Magnetic moments of Ba2CuNi2O5 (Cmmm)

The starting structure is that of Sr2Cu3O5 (Cmmm), with the Cu on one of its sites replaced by Ni, and Sr replaced by Ba.

Method
VASP relaxed the atoms and the lattice in PBE+U, with PBE PAW potentials (O, Ni_pv, Cu, Ba_sv_GW), a 520 eV cutoff, Gaussian smearing of 0.05 eV, U = 6.2 eV on Ni d and 4×4×2 k-points along the computed cell's own vectors. r2SCAN was run once at that geometry, with no U, from the same starting spins. The spins are collinear and spin–orbit coupling is left out, so no moment has an orbital part. An atom's moment is the part within a sphere round it, so the atoms' moments needn't add up to the cell's. In a test, such moments on V to Ni lay typically 0.2 to 0.4 μB from measured ordered moments. In a test, a search of spin orders like the one below ended with antiparallel spins for three in four known antiferromagnets, and with parallel ones for seven in eight ferromagnets.

Computing times, on virtual CPUs of a shared Intel Xeon server
Method | k-points | Work | Runs | Total CPU time
PBE+U (VASP) | 4×4×2 | 1 cell of 20 atoms, relaxed | 32 | 43 h
r2SCAN (VASP) | 4×4×2 | 1 cell of 20 atoms, fixed geometry | 1 | 58 min
A total includes any relaxation, mostly from another method's geometry, and further runs for band edges, spin states, other properties or references, whose cells and meshes can differ.

In a metal, r2SCAN tends to overstate moments. The PBE+U formation energy is against the pure elements, each relaxed by the same method but with no U on Ni. It includes the fitted corrections of Wang et al. (2021) that the Materials Project uses: −0.687 eV for each O and −2.541 eV for each Ni. In a test on known compounds, such values lay typically 0.05 eV per atom from measured enthalpies, and over 0.18 in one case of ten. It doesn't show whether the crystal is stable against other compounds.

Structure
The crystal is orthorhombic (Cmmm). Its 20-atom cell in fractional coordinates:
a, b, c = 5.642, 5.642, 9.976 Å; α, β, γ = 98.78°, 81.22°, 94.55°
O 0.8521 0.1479 0.5915
O 0.6479 0.3521 0.4085
O 0.9501 0.0499 0.1995
O 0.5499 0.4501 0.8005
O 0.75 0.25 0
O 0.3521 0.6479 0.5915
O 0.1479 0.8521 0.4085
O 0.4501 0.5499 0.1995
O 0.0499 0.9501 0.8005
O 0.25 0.75 0
Ni 0.5995 0.4005 0.602
Ni 0.9005 0.0995 0.398
Ni 0.0995 0.9005 0.602
Ni 0.4005 0.5995 0.398
Cu 0 0 0
Cu 0.5 0.5 0
Ba 0.5509 0.9491 0.7964
Ba 0.4491 0.0509 0.2036
Ba 0.0509 0.4491 0.7964
Ba 0.9491 0.5509 0.2036

Spin moments in μB, in the same order of atoms:
PBE+U: 0.07 0.07 0.03 0.03 0.00 −0.07 −0.07 −0.03 −0.03 0.00 1.71 1.71 −1.71 −1.71 0.00 0.00 0.00 0.00 0.00 0.00
r2SCAN: 0.14 0.14 0.07 0.07 −0.01 −0.14 −0.14 −0.07 −0.07 0.01 1.50 1.50 −1.50 −1.50 0.00 0.00 0.00 0.00 0.00 0.00

Results
Property | Method and value
Net spin moment of the 20-atom cell | PBE+U gives 0.00 μB, r2SCAN gives 0.00 μB
Formation energy | PBE+U gives −1.758 eV/atom
Volume | PBE+U gives 15.48 Å³ per atom

In PBE+U the state given has antiparallel spins that cancel, and no gap or one of under 0.1 eV. Its spins started with sizes of 3 μB on Ni. The cell was doubled to hold this order. The crystal was first relaxed from a start with parallel spins, and two other patterns of signs were then tried at that geometry. The lower lay 544 meV per atom of Ni below the first state, so it was relaxed in its turn and is the one given. The first had parallel spins, with a net moment of 7.50 μB for this cell. An order that wasn't tried may lie lower. The relaxation kept the symmetry of the atoms and their starting spins. Any distortions of under 0.02 Å were then averaged out.